Computed properties of La2SbF2Br (P4mm)

La2SbF2Br was modelled from La2AsF2Cl (P4mm; itself made from LaSF by substitution) by replacing As by Sb, then replacing Cl by Br.

How was it computed?
Our DFT code relaxed the cell in PBE, with our DFT code's soft PAW datasets, plane waves to 420 eV, Gaussian smearing of 0.02 eV. That geometry also served for the hybrid PBE0 (VASP) and r2SCAN (GPAW). A copy was also relaxed with the machine-learned potential SevenNet-0.

Computing times, on virtual CPUs of a shared Intel Xeon (Granite Rapids) server
Method | k-points | One run
PBE (our DFT code) | 6×6×3 | 31 s on 1 CPU
r2SCAN (GPAW) | 6×6×3 | not given
PBE0 (VASP) | 3×3×2 | not given
SevenNet-0 | n/a | under 1 s on 1 CPU
One run is the wall time to compute the 6-atom cell from scratch, at fixed geometry with those k-points, plus any analysis of its bands, orbitals and charges, which differs between methods.

The formation energy's elemental references include the Br2 molecule.

What does the calculation predict?
Band gap (eV): PBE gives 0.13, PBE0 gives 1.30, r2SCAN gives 0.35
Formation energy (eV/atom): PBE gives −2.600, SevenNet-0 gives −2.610
Volume per atom (Å³): PBE gives 23.28, SevenNet-0 gives 23.38
Bulk modulus (GPa): PBE gives 56
Shear modulus (GPa): PBE gives 19

The PBE gap is so narrow that the bands may be crossed or inverted.

What is known of its stability?
At 0 K, PBE finds no imaginary vibration at the zone centre, though SevenNet-0 finds almost no stiffness against one strain.

Where are the atoms?
The crystal is tetragonal (P4mm). Its primitive cell in POSCAR format:
La2SbF2Br
1.0
4.3751 0 0
0 -4.3751 0
0 0 -7.2988
F Br Sb La
2 1 1 2
Direct
0.5 0 0.0291
0 0.5 0.0291
0.5 0.5 0.3382
0 0 0.6405
0 0 0.1881
0.5 0.5 0.7749